Computed properties of HfTiVS6 (P3m1)

HfTiVS6 was derived from HfTiVSe6 (P3m1; itself made from HfSe2 by substitution) by replacing Se by S.

VASP relaxed the cell in r2SCAN+D3(BJ), with PBE PAW potentials (S, Ti_sv, V_sv, Hf_pv), a 500 eV cutoff, Gaussian smearing of 0.1 eV. That geometry also served for the hybrid HSE12s (VASP).

Computing times, on virtual CPUs of a shared AMD EPYC server
Method | k-points | One run
r2SCAN+D3(BJ) (VASP) | 11×11×2 | not given
HSE12s (VASP) | 6×6×1 | not given
PBEsol+DMFT (w2dynamics) | 12×12×2 | 9.3 min on 8 CPUs
One run is the wall time to compute the 9-atom cell from scratch, at fixed geometry with those k-points, plus any analysis of its bands, orbitals and charges, which differs between methods. DMFT's k-points and times are for primitive cells, which can have fewer atoms, and one run covers its bands and all the iterations of its loop.

The formation energy's elemental references include the S8 molecule. HSE12s is a refit of the screened hybrid HSE06, with more exact exchange of half the range. The spins were started parallel, and another order may lie lower.

The crystal is trigonal (P3m1). Its primitive cell in JSON:
{"lattice_angstrom": [[3.4445, 0.0, 0.0], [-1.7223, 2.9831, 0.0], [0.0, 0.0, 17.1326]], "species": ["Ti", "V", "S", "S", "S", "S", "S", "S", "Hf"], "fractional": [[0.0, 0.0, 0.6715], [0.0, 0.0, 0.9967], [0.6667, 0.3333, 0.2438], [0.3333, 0.6667, 0.0751], [0.6667, 0.3333, 0.5904], [0.3333, 0.6667, 0.42], [0.6667, 0.3333, 0.9182], [0.3333, 0.6667, 0.7525], [0.0, 0.0, 0.3318]]}

Hf has 6 S at 2.50 Å; Ti has 6 S at 2.43 Å; V has 6 S at 2.40 Å.

Method | Band gap (eV) | Formation energy (eV/atom) | Spin moment per atom (μB) | Volume per atom (Å³)
r2SCAN+D3(BJ) | 0.00 | −1.475 | 0.11 | 19.56
HSE12s | 0.48 | n/a | 0.11 | n/a

It has no band gap in r2SCAN+D3(BJ). The hybrid HSE06+D3(BJ) in the program VASP has no result, as it failed a test of convergence. Dynamical mean-field theory (PBEsol+DMFT in w2dynamics; U = 4.9 eV and J = 0.64 eV on V d; a static U of 3 eV on S p) describes the paramagnet at 600 K. Such results depend on U and J, and some true Mott insulators stay metals. The paramagnet is a Fermi liquid. It has a mass enhancement of 1.7 and unscreened d moments of up to 0.8 μB.